Relaxed structures from a DFT study of Zn on Si's site in SiO2 (P3221)

They can include metastable forms and reference structures, such as a clean host or a free molecule. Learned potentials proposed many of the starting structures, and made any amorphous part.

A periodic cell (O48Si23Zn, charge -1, net moment 1 μB), relaxed in HSE06:
72
Lattice="-4.9196 -8.521 0 -9.8392 0 0 0 0 -10.8317" pbc="T T T"
Si -3.631 -6.271 -10.826
Si -6.132 -2.018 -10.788
O -9.527 -1.921 -10.279
O -11.982 -6.082 -10.213
O -7.041 -5.949 -10.139
O -4.678 -1.748 -10.147
O -2.203 -2.54 -9.751
O -9.483 -6.734 -9.69
O -7.129 -2.569 -9.659
O -4.612 -6.684 -9.633
Si -10.948 -6.55 -9.078
Si -8.62 -2.415 -9.017
Si -3.616 -2.241 -9.039
Si -6.038 -6.41 -8.943
O -11.481 -8.057 -8.626
O -9.149 -3.898 -8.557
O -6.543 -7.798 -8.321
O -4.098 -3.592 -8.319
O -3.468 -1.08 -7.939
O -10.933 -5.584 -7.805
O -6.008 -5.256 -7.821
O -8.779 -1.477 -7.79
Si -9.986 -4.376 -7.268
Si -2.531 -0.001 -7.212
Si -5.092 -4.103 -7.145
Zn -7.882 -0.066 -7.018
O -13.644 -6.964 -6.752
O -10.918 -3.238 -6.609
O -6.03 -2.905 -6.63
O -8.408 -7.441 -6.512
O -9.021 -4.934 -6.106
O -1.612 -0.704 -6.097
O -4.241 -4.608 -5.869
O -6.519 -0.422 -5.779
Si -3.693 -6.092 -5.462
Si -10.93 -2.09 -5.471
Si -8.539 -6.295 -5.395
Si -6.042 -1.86 -5.375
O -12.048 -5.966 -4.799
O -9.471 -1.849 -4.837
O -4.535 -1.799 -4.774
O -7.117 -6.007 -4.706
O -9.588 -6.774 -4.276
O -2.079 -2.541 -4.27
O -4.608 -6.658 -4.231
O -6.995 -2.527 -4.212
Si -11.058 -6.524 -3.667
Si -6.054 -6.469 -3.588
Si -8.476 -2.286 -3.644
Si -3.534 -2.275 -3.626
O -9.022 -3.652 -2.984
O -11.562 -7.865 -2.932
O -6.515 -7.869 -2.941
O -4.059 -3.62 -2.91
O -10.92 -5.413 -2.497
O -8.486 -1.141 -2.498
O -3.459 -1.123 -2.487
O -5.999 -5.35 -2.425
Si -9.979 -4.288 -1.857
Si -5.035 -4.23 -1.791
Si -7.573 -0.012 -1.806
Si -2.532 -0.001 -1.81
O -10.962 -3.182 -1.223
O -13.442 -7.417 -1.125
O -8.364 -7.387 -1.125
O -5.977 -3.105 -1.141
O -9.033 -4.903 -0.7
O -1.609 -0.658 -0.667
O -4.106 -4.881 -0.639
O -6.662 -0.652 -0.635
Si -10.992 -2.073 -0.052
Si -8.461 -6.232 -0.002

A periodic cell (O48Si23Zn, atomic moments summing to 1.7 μB), relaxed in r2SCAN:
72
Lattice="-4.9196 -8.521 0 -9.8392 0 0 0 0 -10.8317" pbc="T T T"
Si -8.503 -6.26 -10.815
Si -3.603 -6.232 -10.807
O -11.97 -6.011 -10.188
O -9.505 -1.876 -10.229
O -4.634 -1.73 -10.193
O -7.063 -5.983 -10.143
O -9.515 -6.77 -9.667
O -7.074 -2.592 -9.694
O -2.166 -2.502 -9.705
O -4.599 -6.711 -9.629
Si -8.557 -2.48 -9.062
Si -10.997 -6.62 -9.037
Si -6.049 -6.456 -8.972
Si -3.612 -2.232 -9.049
O -11.46 -8.1 -8.573
O -9.133 -3.909 -8.549
O -4.132 -3.604 -8.379
O -6.546 -7.85 -8.335
O -3.51 -1.114 -7.893
O -10.968 -5.574 -7.794
O -6.001 -5.32 -7.813
O -8.576 -1.565 -7.749
Zn -12.785 -8.484 -7.318
Si -10.014 -4.383 -7.267
Si -5.088 -4.141 -7.197
Si -2.569 -0.003 -7.212
O -13.599 -7.006 -6.69
O -10.9 -3.18 -6.648
O -6.03 -2.937 -6.634
O -8.43 -7.413 -6.533
O -9.045 -4.906 -6.083
O -1.637 -0.676 -6.078
O -4.212 -4.612 -5.913
O -6.579 -0.454 -5.82
Si -10.951 -2.071 -5.471
Si -8.538 -6.273 -5.4
Si -3.657 -6.053 -5.405
Si -6.027 -1.954 -5.36
O -12.008 -5.937 -4.792
O -9.501 -1.813 -4.814
O -4.551 -1.796 -4.755
O -7.098 -5.992 -4.732
O -9.565 -6.772 -4.257
O -2.096 -2.575 -4.286
O -4.607 -6.649 -4.234
O -7.04 -2.442 -4.207
Si -11.03 -6.516 -3.638
Si -6.071 -6.477 -3.586
Si -8.539 -2.264 -3.605
Si -3.53 -2.302 -3.605
O -11.597 -7.892 -3.005
O -6.543 -7.881 -2.959
O -9.034 -3.659 -2.97
O -4.076 -3.665 -2.946
O -3.447 -1.165 -2.461
O -8.523 -1.134 -2.451
O -10.926 -5.43 -2.448
O -6.012 -5.364 -2.417
Si -12.503 -8.507 -1.808
Si -9.985 -4.287 -1.817
Si -5.05 -4.235 -1.787
Si -2.545 -0.002 -1.8
O -10.942 -3.147 -1.199
O -5.98 -3.063 -1.198
O -8.401 -7.391 -1.138
O -13.41 -7.349 -1.149
O -9.042 -4.897 -0.657
O -6.645 -0.615 -0.653
O -4.139 -4.848 -0.605
O -1.6 -0.623 -0.647
Si -10.976 -2.034 -0.025
Si -6.092 -1.983 0.001

A periodic cell (O48Si23Zn, charge +4), relaxed in DD-RSH-CAM:
72
Lattice="-4.9196 -8.521 0 -9.8392 0 0 0 0 -10.8317" pbc="T T T"
Si -8.592 -6.308 -10.713
O -9.657 -2.194 -10.444
O -7.178 -2.931 -10.233
O -12.215 -5.952 -10.143
Si -8.671 -3.349 -10.009
O -4.872 -1.764 -9.978
O -4.816 -6.653 -9.868
O -7.295 -5.937 -9.9
O -9.764 -6.78 -9.746
O -2.319 -2.449 -9.72
Si -11.16 -6.394 -9.09
Si -6.082 -6.429 -8.966
Si -3.708 -2.235 -9.008
O -9.023 -3.893 -8.58
O -11.497 -7.896 -8.364
O -6.523 -7.826 -8.333
O -4.105 -3.519 -8.19
O -10.984 -5.403 -7.878
O -3.571 -0.989 -7.914
O -5.806 -5.424 -7.767
O -12.601 -7.959 -7.492
Si -9.938 -4.31 -7.335
Zn -10.038 -8.509 -7.186
Si -7.368 -8.52 -7.223
Si -5.027 -4.217 -7.101
O -7.655 -0.656 -7.025
O -10.734 -3.111 -6.676
O -8.472 -7.517 -6.515
O -6.092 -3.155 -6.535
O -8.997 -4.982 -6.245
O -6.606 -0.655 -6.085
O -1.597 -0.7 -6.124
O -4.096 -4.628 -5.864
Si -10.993 -2.093 -5.484
Si -8.611 -6.269 -5.425
Si -6.242 -2.143 -5.34
O -7.23 -6.059 -4.698
O -4.833 -1.74 -4.719
O -9.71 -1.87 -4.606
O -9.787 -6.744 -4.47
O -2.358 -2.573 -4.533
Si -3.745 -5.166 -4.433
O -7.273 -2.561 -4.252
O -12.089 -5.579 -4.208
O -4.726 -6.322 -3.996
Si -3.666 -2.204 -3.736
Si -11.003 -6.502 -3.465
Si -6.244 -6.372 -3.489
Si -8.654 -2.264 -3.5
O -4.136 -3.836 -3.306
O -11.571 -7.894 -2.979
O -6.626 -7.774 -2.87
O -9.088 -3.599 -2.734
O -3.477 -1.149 -2.571
O -6.276 -5.173 -2.408
O -8.487 -1.115 -2.434
O -10.519 -5.694 -2.164
Si -5.104 -4.224 -1.918
Si -12.48 -8.511 -1.81
Si -7.538 -8.518 -1.806
Si -10.034 -4.283 -1.684
O -5.602 -2.815 -1.446
O -13.381 -7.365 -1.188
O -11.215 -3.349 -1.184
O -8.392 -7.356 -1.052
O -4.152 -4.892 -0.863
O -1.727 -0.748 -0.73
O -6.666 -0.622 -0.638
O -9.06 -4.674 -0.305
Si -3.734 -6.238 -0.106
Si -1.34 -2.146 -0.106
Si -6.09 -2.008 -0.146

A periodic cell (O48Si23Zn, charge +1, net moment 1 μB), relaxed in DD-RSH-CAM:
72
Lattice="-4.9196 -8.521 0 -9.8392 0 0 0 0 -10.8317" pbc="T T T"
Si -13.406 -6.258 -10.81
Si -10.968 -2.108 -10.807
O -11.948 -5.856 -10.33
O -4.639 -1.761 -10.164
O -6.993 -5.998 -10.134
O -9.532 -1.893 -10.148
O -7.055 -2.683 -9.922
O -9.481 -6.608 -9.777
O -2.19 -2.491 -9.691
O -4.547 -6.49 -9.575
Si -10.961 -6.452 -9.214
Si -8.456 -2.535 -9.202
Si -3.59 -2.141 -9.026
Si -5.993 -6.308 -8.927
O -11.511 -7.846 -8.791
O -8.95 -3.843 -8.472
O -6.478 -7.622 -8.177
O -4.093 -3.401 -8.198
O -10.909 -5.433 -7.958
O -3.437 -0.908 -8.043
O -8.237 -1.469 -7.922
O -8.937 -0.372 -7.913
O -5.927 -5.146 -7.82
Si -9.95 -4.345 -7.314
Si -7.451 -8.426 -7.213
Zn -11.781 -8.355 -7.138
Si -5.092 -3.989 -7.117
O -10.779 -3.125 -6.701
O -8.463 -7.459 -6.459
O -6.041 -2.85 -6.531
O -9.091 -4.967 -6.13
O -1.663 -0.7 -6.135
O -4.221 -4.54 -5.872
Si -10.977 -2.068 -5.524
O -6.714 -0.479 -5.518
Si -8.679 -6.306 -5.389
Si -6.197 -1.914 -5.221
O -9.623 -1.812 -4.743
O -7.322 -6.056 -4.596
O -12.188 -5.696 -4.455
Si -3.832 -5.195 -4.502
O -2.246 -2.624 -4.478
O -4.738 -1.82 -4.548
O -9.818 -6.757 -4.377
O -7.176 -2.631 -4.182
O -4.79 -6.385 -4.103
Si -3.56 -2.315 -3.662
Si -8.614 -2.274 -3.594
Si -11.12 -6.471 -3.522
Si -6.272 -6.469 -3.498
O -4.091 -3.957 -3.255
O -9.174 -3.616 -2.961
O -6.582 -7.917 -2.929
O -11.717 -7.797 -2.911
O -8.518 -1.145 -2.467
O -6.215 -5.341 -2.353
O -3.321 -1.358 -2.421
O -10.817 -5.497 -2.31
Si -5.084 -4.357 -1.856
Si -9.909 -4.329 -1.755
Si -2.5 -0.115 -1.767
Si -7.608 -0.034 -1.774
O -5.683 -3.014 -1.33
O -8.302 -7.503 -1.075
O -10.864 -3.283 -1.032
O -13.42 -7.524 -0.948
O -4.086 -5.008 -0.849
O -8.809 -4.929 -0.774
O -6.579 -0.709 -0.761
O -1.538 -0.745 -0.68
Si -5.997 -2.017 -0.102
Si -8.386 -6.277 -0.03

A periodic cell (O48Si23Zn, net moment 2 μB), relaxed in DD-RSH-CAM:
72
Lattice="-4.9196 -8.521 0 -9.8392 0 0 0 0 -10.8317" pbc="T T T"
Si -3.656 -6.282 -10.824
Si -6.137 -2.026 -10.823
O -12.054 -6.068 -10.159
O -9.588 -1.915 -10.177
O -7.085 -5.98 -10.098
O -4.738 -1.741 -10.116
O -9.54 -6.7 -9.759
O -7.17 -2.587 -9.757
O -2.263 -2.485 -9.786
O -4.656 -6.708 -9.669
Si -10.954 -6.476 -9.113
Si -3.642 -2.191 -9.055
Si -6.049 -6.412 -8.955
Si -8.6 -2.462 -9.036
O -11.449 -7.995 -8.612
O -9.115 -3.913 -8.545
O -6.542 -7.756 -8.268
O -4.094 -3.516 -8.302
O -3.477 -1.027 -7.98
O -5.929 -5.257 -7.862
O -10.904 -5.552 -7.837
O -8.616 -1.57 -7.774
Si -9.944 -4.388 -7.272
Si -5.036 -4.131 -7.176
Zn -7.943 -0.004 -7.224
Si -2.534 0 -7.217
O -13.583 -6.984 -6.663
O -10.831 -3.254 -6.594
O -5.99 -2.971 -6.597
O -8.396 -7.491 -6.456
O -1.629 -0.769 -6.162
O -9.004 -4.997 -6.142
O -4.202 -4.622 -5.911
O -6.503 -0.52 -5.819
Si -10.959 -2.113 -5.487
Si -8.558 -6.323 -5.387
Si -3.696 -6.073 -5.415
Si -6.021 -2.041 -5.323
O -9.564 -1.819 -4.775
O -12.092 -5.954 -4.719
O -7.182 -6.028 -4.653
O -4.6 -1.837 -4.684
O -9.658 -6.768 -4.327
O -4.671 -6.603 -4.254
O -2.147 -2.56 -4.346
O -7.121 -2.435 -4.268
Si -11.064 -6.484 -3.634
Si -6.083 -6.437 -3.574
Si -3.518 -2.282 -3.595
Si -8.567 -2.229 -3.61
O -11.57 -7.824 -2.928
O -6.497 -7.813 -2.895
O -9.029 -3.583 -2.93
O -4.037 -3.598 -2.873
O -10.861 -5.384 -2.499
O -5.989 -5.296 -2.462
O -8.477 -1.079 -2.516
O -3.379 -1.107 -2.527
Si -12.471 -8.514 -1.807
Si -9.943 -4.283 -1.825
Si -5.017 -4.234 -1.789
Si -2.486 -0.004 -1.804
O -13.385 -7.423 -1.092
O -8.312 -7.432 -1.081
O -10.907 -3.219 -1.144
O -5.922 -3.105 -1.143
O -8.981 -4.945 -0.74
O -4.127 -4.927 -0.663
O -6.649 -0.683 -0.687
O -1.568 -0.704 -0.713
Si -8.457 -6.256 -0.016
Si -10.998 -2.08 -0.03

A periodic cell (O48Si23Zn, charge -1, net moment 1 μB), relaxed in DD-RSH-CAM:
72
Lattice="-4.9196 -8.521 0 -9.8392 0 0 0 0 -10.8317" pbc="T T T"
Si -3.656 -6.297 -10.826
Si -6.146 -2.039 -10.799
O -12.055 -6.076 -10.163
O -9.599 -1.95 -10.227
O -7.107 -5.962 -10.076
O -4.748 -1.75 -10.091
O -9.55 -6.714 -9.752
O -2.281 -2.518 -9.814
O -4.678 -6.672 -9.681
O -7.189 -2.563 -9.728
Si -10.971 -6.506 -9.102
Si -8.631 -2.408 -9.025
Si -3.637 -2.201 -9.044
Si -6.051 -6.376 -8.935
O -11.473 -8.016 -8.631
O -9.129 -3.869 -8.53
O -4.078 -3.508 -8.262
O -6.526 -7.721 -8.246
O -3.419 -1.015 -8.012
O -5.947 -5.207 -7.863
O -10.9 -5.552 -7.848
O -8.724 -1.453 -7.827
Si -9.95 -4.389 -7.271
Si -2.5 0 -7.21
Si -5.066 -4.082 -7.137
Zn -7.843 -0.072 -6.999
O -13.592 -6.967 -6.743
O -10.846 -3.278 -6.568
O -6.004 -2.926 -6.587
O -8.368 -7.507 -6.444
O -8.995 -5.014 -6.164
O -1.6 -0.779 -6.159
O -4.232 -4.627 -5.89
O -6.519 -0.473 -5.754
Si -3.713 -6.097 -5.47
Si -10.93 -2.119 -5.472
Si -8.561 -6.335 -5.392
Si -6.06 -1.891 -5.346
O -9.512 -1.861 -4.798
O -12.116 -5.982 -4.747
O -4.585 -1.846 -4.715
O -7.194 -6.029 -4.645
O -9.66 -6.765 -4.334
O -4.684 -6.646 -4.301
O -2.118 -2.529 -4.314
O -7.045 -2.539 -4.229
Si -11.08 -6.501 -3.668
Si -6.074 -6.436 -3.593
Si -8.489 -2.26 -3.638
Si -3.531 -2.259 -3.622
O -11.557 -7.799 -2.879
O -6.493 -7.799 -2.884
O -9.019 -3.583 -2.926
O -4.01 -3.568 -2.849
O -10.873 -5.37 -2.556
O -5.955 -5.291 -2.489
O -8.452 -1.092 -2.546
O -3.398 -1.079 -2.544
Si -9.955 -4.29 -1.855
Si -4.998 -4.228 -1.797
Si -7.55 -0.011 -1.808
Si -2.493 0 -1.811
O -10.935 -3.239 -1.172
O -13.403 -7.465 -1.07
O -8.307 -7.432 -1.067
O -5.917 -3.14 -1.098
O -9.014 -4.965 -0.753
O -4.103 -4.947 -0.691
O -6.644 -0.709 -0.694
O -1.584 -0.721 -0.726
Si -11.017 -2.105 -0.056
Si -8.469 -6.256 -0.004

A periodic cell (O48Si23Zn, atomic moments summing to 1.7 μB), relaxed in r2SCAN:
72
Lattice="-4.9196 -8.521 0 -9.8392 0 0 0 0 -10.8317" pbc="T T T"
Si -3.609 -6.243 -10.812
Si -6.096 -1.995 -10.824
O -11.969 -6.039 -10.2
O -7.048 -5.977 -10.161
O -9.512 -1.861 -10.213
O -4.637 -1.738 -10.194
O -9.498 -6.759 -9.682
O -7.073 -2.584 -9.668
O -2.168 -2.507 -9.705
O -4.595 -6.712 -9.624
Si -8.56 -2.469 -9.053
Si -10.975 -6.609 -9.045
Si -6.049 -6.453 -8.978
Si -3.614 -2.236 -9.046
O -11.45 -8.082 -8.561
O -9.141 -3.889 -8.538
O -4.125 -3.609 -8.371
O -6.554 -7.846 -8.345
O -3.514 -1.11 -7.899
O -10.957 -5.569 -7.802
O -6.007 -5.318 -7.82
O -8.59 -1.53 -7.744
Si -10.014 -4.374 -7.258
Zn -12.707 -8.513 -7.227
Si -7.494 -8.52 -7.218
Si -5.091 -4.143 -7.194
O -13.566 -7.015 -6.692
O -10.92 -3.188 -6.636
O -6.031 -2.946 -6.638
O -8.435 -7.408 -6.539
O -9.046 -4.907 -6.079
O -1.639 -0.674 -6.087
O -4.215 -4.63 -5.916
O -6.569 -0.457 -5.849
Si -10.962 -2.067 -5.466
Si -8.536 -6.276 -5.399
Si -3.655 -6.058 -5.399
Si -6.048 -1.93 -5.382
O -12.001 -5.949 -4.796
O -9.506 -1.812 -4.82
O -4.571 -1.775 -4.76
O -7.092 -6.005 -4.736
O -9.562 -6.771 -4.252
O -2.116 -2.558 -4.284
O -4.6 -6.655 -4.228
O -7.037 -2.479 -4.216
Si -11.025 -6.518 -3.63
Si -6.068 -6.483 -3.585
Si -8.528 -2.271 -3.623
Si -3.557 -2.286 -3.611
O -11.579 -7.89 -2.983
O -6.539 -7.891 -2.963
O -9.043 -3.662 -2.989
O -4.09 -3.653 -2.944
O -3.468 -1.155 -2.458
O -8.514 -1.14 -2.463
O -10.932 -5.42 -2.449
O -6.013 -5.375 -2.413
Si -12.503 -8.517 -1.808
Si -9.982 -4.279 -1.826
Si -5.054 -4.241 -1.787
Si -2.551 -0.002 -1.805
O -8.402 -7.382 -1.153
O -10.931 -3.139 -1.195
O -5.996 -3.083 -1.182
O -13.422 -7.366 -1.149
O -9.03 -4.886 -0.671
O -4.134 -4.852 -0.608
O -6.659 -0.627 -0.637
O -1.613 -0.623 -0.645
Si -8.49 -6.25 0
Si -10.981 -2.031 -0.023
